Cubic HfAu4Zn from first principles

HfAu4Zn was derived from HfCu4Zn (F-43m) by replacing Cu by Au.

How was it computed?
We optimised the atoms and lattice with plane-wave PBEsol in VASP, keeping the symmetry. We then ran the hybrid HSE06 (VASP) on the result. For comparison we relaxed it with the machine-learned potential PET-OMat-S and r2SCAN (GPAW).

Computing times, on virtual CPUs of a shared Intel Xeon server
Method | k-points | One run
PBEsol (VASP) | 9×9×9 | not given
r2SCAN (GPAW) | 9×9×9 | 2.2 min on 6 CPUs
OFR2 (VASP) | 9×9×9 | not given
HSE06 (VASP) | 8×8×8 | not given
PET-OMat-S | n/a | under 1 s on 1 CPU
One run is the wall time to compute the 6-atom cell from scratch, at fixed geometry with those k-points, plus any analysis of its bands, orbitals and charges, which differs between methods. HSE06 (VASP) takes its exact exchange from every second k-point along each axis.

A machine-learned potential finds that this structure, once disturbed, distorts and gains at least 214 meV per atom. HSE06 tends to make a metal's bands too wide and its moments too large, so a GGA is often nearer to measurement. The density of states is a broadened average over interpolated bands, and can be 20% or more from the value at the Fermi level itself.

Where are the atoms?
data_HfAu4Zn
_symmetry_space_group_name_H-M 'F-43m'
_symmetry_Int_Tables_number 216
_cell_length_a 7.574
_cell_length_b 7.574
_cell_length_c 7.574
_cell_angle_alpha 90
_cell_angle_beta 90
_cell_angle_gamma 90
loop_
_atom_site_label
_atom_site_fract_x
_atom_site_fract_y
_atom_site_fract_z
Au1 0.1249 0.1249 0.6249
Zn1 0.25 0.25 0.25
Hf1 0 0 0

What does the calculation predict?
Property | Method and value
Formation energy (eV/atom) | PBEsol gives −0.040, PET-OMat-S gives −0.040, r2SCAN gives 0.016
Volume per atom (Å³) | PBEsol gives 18.10, PET-OMat-S gives 19.00, r2SCAN gives 18.79
Bulk modulus (GPa) | PBEsol gives 157
Density of states at E_F (states/eV per atom) | PBEsol gives 0.42, HSE06 gives 0.24, r2SCAN gives 0.35
Shear modulus (GPa) | PBEsol gives 32
Debye temperature from elasticity (K) | PBEsol gives 184

It has no band gap in PBEsol, and the states at the Fermi level are mainly Au d and Hf d. It has none in HSE06 either.

What is known of its stability?
At 0 K, PBEsol finds it unstable, with imaginary vibration at the zone centre (down to 71i cm⁻¹).